Relaxed structures: BaNi2Si

In BaNi2Si, every Ba atom was replaced by Ca, Sr or La. Each began in the structure of BaNi2Si, and the atoms and the lattice relaxed within its symmetry.

BaNi2Si (Pmmn), relaxed in SOGGA (VASP):
{"group": "Pmmn", "origin": 2, "cell": {"a": 3.996, "b": 6.432, "c": 5.91}, "sites": [["Ba", "2a", 0.25, 0.25, 0.123], ["Ni", "4e", 0.25, 0.0636, 0.5985], ["Si", "2b", 0.25, 0.75, 0.4028]]}

BaNi2Si (Pmmn), relaxed in HSE12 (our DFT code):
{"group": "Pmmn", "origin": 2, "cell": {"a": 4.035, "b": 6.494, "c": 5.978}, "sites": [["Ba", "2a", 0.25, 0.25, 0.128], ["Ni", "4e", 0.25, 0.064, 0.5982], ["Si", "2b", 0.25, 0.75, 0.4075]]}

CaNi2Si (Pmmn), relaxed in PBEsol (our DFT code):
{"group": "Pmmn", "origin": 2, "cell": {"a": 3.934, "b": 6.327, "c": 5.309}, "sites": [["Ca", "2a", 0.25, 0.25, 0.1256], ["Ni", "4e", 0.25, 0.0604, 0.6142], ["Si", "2b", 0.25, 0.75, 0.3872]]}

CaNi2Si (Pmmn), relaxed in r2SCAN+rVV10 (our DFT code):
{"group": "Pmmn", "origin": 2, "cell": {"a": 3.942, "b": 6.328, "c": 5.325}, "sites": [["Ca", "2a", 0.25, 0.25, 0.1244], ["Ni", "4e", 0.25, 0.0608, 0.613], ["Si", "2b", 0.25, 0.75, 0.3875]]}

CaNi2Si (Pmmn), relaxed in HSE06 (our DFT code):
{"group": "Pmmn", "origin": 2, "cell": {"a": 3.965, "b": 6.329, "c": 5.346}, "sites": [["Ca", "2a", 0.25, 0.25, 0.1274], ["Ni", "4e", 0.25, 0.0604, 0.6149], ["Si", "2b", 0.25, 0.75, 0.389]]}

SrNi2Si (Pmmn), relaxed in HSE06 (our DFT code):
{"group": "Pmmn", "origin": 2, "cell": {"a": 4.01, "b": 6.431, "c": 5.662}, "sites": [["Ni", "4e", 0.25, 0.0629, 0.6049], ["Si", "2b", 0.25, 0.75, 0.4003], ["Sr", "2a", 0.25, 0.25, 0.1231]]}

LaNi2Si (Pmmn), relaxed in PBEsol (our DFT code):
{"group": "Pmmn", "origin": 2, "cell": {"a": 3.979, "b": 6.309, "c": 5.404}, "sites": [["La", "2a", 0.25, 0.25, 0.1328], ["Ni", "4e", 0.25, 0.0548, 0.625], ["Si", "2b", 0.25, 0.75, 0.3818]]}

LaNi2Si (Pmmn), relaxed in SOGGA (VASP):
{"group": "Pmmn", "origin": 2, "cell": {"a": 3.985, "b": 6.237, "c": 5.389}, "sites": [["La", "2a", 0.25, 0.25, 0.1358], ["Ni", "4e", 0.25, 0.0535, 0.6252], ["Si", "2b", 0.25, 0.75, 0.3729]]}

LaNi2Si (Pmmn), relaxed in r2SCAN+rVV10 (our DFT code):
{"group": "Pmmn", "origin": 2, "cell": {"a": 3.98, "b": 6.375, "c": 5.435}, "sites": [["La", "2a", 0.25, 0.25, 0.1286], ["Ni", "4e", 0.25, 0.0563, 0.6225], ["Si", "2b", 0.25, 0.75, 0.39]]}

LaNi2Si (Pmmn), relaxed in HSE12 (our DFT code):
{"group": "Pmmn", "origin": 2, "cell": {"a": 4.1, "b": 6.312, "c": 5.348}, "sites": [["La", "2a", 0.25, 0.25, 0.1398], ["Ni", "4e", 0.25, 0.0563, 0.6223], ["Si", "2b", 0.25, 0.75, 0.3782]]}

LaNi2Si (Pmmn), relaxed in HSE06 (our DFT code):
{"group": "Pmmn", "origin": 2, "cell": {"a": 4.083, "b": 6.32, "c": 5.377}, "sites": [["La", "2a", 0.25, 0.25, 0.1379], ["Ni", "4e", 0.25, 0.0561, 0.6228], ["Si", "2b", 0.25, 0.75, 0.3799]]}

CaNi2Si (Pmmn), held on the lattice of BaNi2Si, relaxed in r2SCAN (our DFT code):
{"group": "Pmmn", "origin": 2, "cell": {"a": 4.029, "b": 6.494, "c": 6.042}, "sites": [["Ca", "2a", 0.25, 0.25, 0.1504], ["Ni", "4e", 0.25, 0.0639, 0.5998], ["Si", "2b", 0.25, 0.75, 0.4109]]}

CaNi2Si (Pmmn), held on the lattice of BaNi2Si, relaxed in PBEsol (our DFT code):
{"group": "Pmmn", "origin": 2, "cell": {"a": 4.003, "b": 6.451, "c": 5.948}, "sites": [["Ca", "2a", 0.25, 0.25, 0.146], ["Ni", "4e", 0.25, 0.063, 0.6028], ["Si", "2b", 0.25, 0.75, 0.4073]]}

CaNi2Si (Pmmn), held on the lattice of BaNi2Si, relaxed in r2SCAN+rVV10 (our DFT code):
{"group": "Pmmn", "origin": 2, "cell": {"a": 4.015, "b": 6.464, "c": 5.999}, "sites": [["Ca", "2a", 0.25, 0.25, 0.1462], ["Ni", "4e", 0.25, 0.0633, 0.6014], ["Si", "2b", 0.25, 0.75, 0.4078]]}

CaNi2Si (Pmmn), held on the lattice of BaNi2Si, relaxed in HSE06 (our DFT code):
{"group": "Pmmn", "origin": 2, "cell": {"a": 4.039, "b": 6.508, "c": 5.993}, "sites": [["Ca", "2a", 0.25, 0.25, 0.1524], ["Ni", "4e", 0.25, 0.0633, 0.6021], ["Si", "2b", 0.25, 0.75, 0.4069]]}
